Crystal record: In5Ga3Se8 (P3m1)

The starting structure is that of InSe (P-6m2), with 3/8 of the In replaced by Ga in one ordered arrangement.

How was it computed?
We optimised the atoms and lattice with plane-wave r2SCAN+D3(BJ) in VASP, keeping the symmetry. We then ran the hybrid HSE06@PBE (GPAW) on the result. For comparison we relaxed it with rev-vdW-DF2 (VASP).

Computing times, on virtual CPUs of a shared Intel Xeon server
Method | k-points | One run
r2SCAN+D3(BJ) (VASP) | 7×7×1 | not given
r2SCAN+D3(BJ) (GPAW) | 7×7×1 | 8.5 min on 8 CPUs
rev-vdW-DF2 (VASP) | 7×7×1 | not given
r2SCAN (GPAW) | 7×7×1 | 9.6 min on 8 CPUs
HSE06@PBE (GPAW) | 4×4×1 | 3.9 min on 4 CPUs
One run is the wall time to compute the 16-atom cell from scratch, at fixed geometry with those k-points, plus any analysis of its bands, orbitals and charges, which differs between methods.

What does the calculation predict?
Property | r2SCAN+D3(BJ) | HSE06@PBE | rev-vdW-DF2
Band gap (eV) | 0.80 | 1.02 | 0.15
Formation energy (eV/atom) | −0.643 | n/a | −0.491
Volume per atom (Å³) | 27.59 | n/a | 27.95
Harmonic-mean electron mass (m_e) | 0.131 | n/a | n/a

In r2SCAN+D3(BJ) the gap is direct; the valence edge is mainly Se p. The machine-learned potential PET-OMAD-S+D3(BJ) disagrees on the volume per atom, giving 25.57 Å³.

What is known of its stability?
At 0 K, the machine-learned potential PET-OMAD-S+D3(BJ) finds no imaginary vibration in a supercell of 64 atoms.

Where are the atoms?
The crystal is trigonal (P3m1). Its primitive cell in POSCAR format:
In5Ga3Se8
1.0
0 3.3914 1.958
0 -3.3914 1.958
33.2333 0 0
Ga Se In
3 8 5
Direct
0 0 0.7076
0.3333 0.6667 0.9553
0.3333 0.6667 0.5458
0.6667 0.3333 0.4274
0.6667 0.3333 0.0736
0.3333 0.6667 0.332
0.3333 0.6667 0.1686
0.6667 0.3333 0.9224
0.6667 0.3333 0.5787
0.3333 0.6667 0.826
0.3333 0.6667 0.6748
0 0 0.2921
0 0 0.2084
0.3333 0.6667 0.4671
0.3333 0.6667 0.0339
0 0 0.7863